Relaxed structures: In3Ga2P5

A uniaxial stress strained In3Ga2P5 along [11-20]. Positive strain is tensile. Indices refer to the conventional cell of the ordered crystal (R3m). On the cubic axes of the simpler crystal in which Ga and In aren't told apart, [11-20] is of the type <110>. The atoms and the rest of the lattice relaxed, so that the only stress is the imposed one.

In3Ga2P5 (R3m), -1.5% uniaxial strain along [11-20], relaxed in PBEsol (VASP):
{"group": "Cm", "cell": {"a": 7.015, "b": 3.97, "c": 16.75, "beta": 98.39}, "sites": [["Ga", "2a", 0.2977, 0.5, 0.3925], ["Ga", "2a", 0.4024, 0, 0.2066], ["In", "2a", 0.004, 0, 0.0084], ["In", "2a", 0.101, 0.5, 0.7991], ["In", "2a", 0.1977, 0, 0.5897], ["P", "2a", 0.048, 0.5, 0.6466], ["P", "2a", 0.1447, 0, 0.4362], ["P", "2a", 0.2493, 0.5, 0.2501], ["P", "2a", 0.3541, 0, 0.0648], ["P", "2a", 0.4512, 0.5, 0.8559]]}

In3Ga2P5 (R3m), -0.75% uniaxial strain along [11-20], relaxed in PBEsol (VASP):
{"group": "Cm", "cell": {"a": 6.998, "b": 4.0, "c": 16.72, "beta": 98.21}, "sites": [["Ga", "2a", 0.2976, 0.5, 0.3927], ["Ga", "2a", 0.4023, 0, 0.2066], ["In", "2a", 0.0034, 0, 0.0085], ["In", "2a", 0.1004, 0.5, 0.7993], ["In", "2a", 0.1972, 0, 0.5899], ["P", "2a", 0.0484, 0.5, 0.6464], ["P", "2a", 0.145, 0, 0.4362], ["P", "2a", 0.2496, 0.5, 0.25], ["P", "2a", 0.3544, 0, 0.0646], ["P", "2a", 0.4516, 0.5, 0.8557]]}

In3Ga2P5 (R3m), +0.75% uniaxial strain along [11-20], relaxed in PBEsol (VASP):
{"group": "Cm", "cell": {"a": 6.963, "b": 4.061, "c": 16.659, "beta": 97.82}, "sites": [["Ga", "2a", 0.2976, 0.5, 0.3929], ["Ga", "2a", 0.4021, 0, 0.2067], ["In", "2a", 0.0022, 0, 0.0088], ["In", "2a", 0.0993, 0.5, 0.7996], ["In", "2a", 0.1963, 0, 0.5903], ["P", "2a", 0.0492, 0.5, 0.6462], ["P", "2a", 0.1458, 0, 0.4361], ["P", "2a", 0.2503, 0.5, 0.2498], ["P", "2a", 0.355, 0, 0.0642], ["P", "2a", 0.4522, 0.5, 0.8554]]}

In3Ga2P5 (R3m), +1.5% uniaxial strain along [11-20], relaxed in PBEsol (VASP):
{"group": "Cm", "cell": {"a": 6.945, "b": 4.091, "c": 16.628, "beta": 97.62}, "sites": [["Ga", "2a", 0.2976, 0.5, 0.393], ["Ga", "2a", 0.4021, 0, 0.2067], ["In", "2a", 0.0017, 0, 0.0089], ["In", "2a", 0.0988, 0.5, 0.7998], ["In", "2a", 0.1957, 0, 0.5905], ["P", "2a", 0.0495, 0.5, 0.6461], ["P", "2a", 0.1461, 0, 0.436], ["P", "2a", 0.2506, 0.5, 0.2497], ["P", "2a", 0.3554, 0, 0.0641], ["P", "2a", 0.4525, 0.5, 0.8553]]}

In3Ga2P5 (R3m), +1.5% uniaxial strain along [11-20], other dimensions held, relaxed in PBEsol (VASP):
{"group": "Cm", "cell": {"a": 6.981, "b": 4.091, "c": 16.69, "beta": 98.01}, "sites": [["Ga", "2a", 0.0983, 0.5, 0.7934], ["Ga", "2a", 0.2021, 0, 0.6071], ["In", "2a", 0.3039, 0.5, 0.4094], ["In", "2a", 0.4012, 0, 0.2002], ["In", "2a", 0.4987, 0.5, 0.9911], ["P", "2a", 0.0475, 0, 0.1448], ["P", "2a", 0.1451, 0.5, 0.936], ["P", "2a", 0.2497, 0, 0.7503], ["P", "2a", 0.3535, 0.5, 0.5639], ["P", "2a", 0.4502, 0, 0.3538]]}
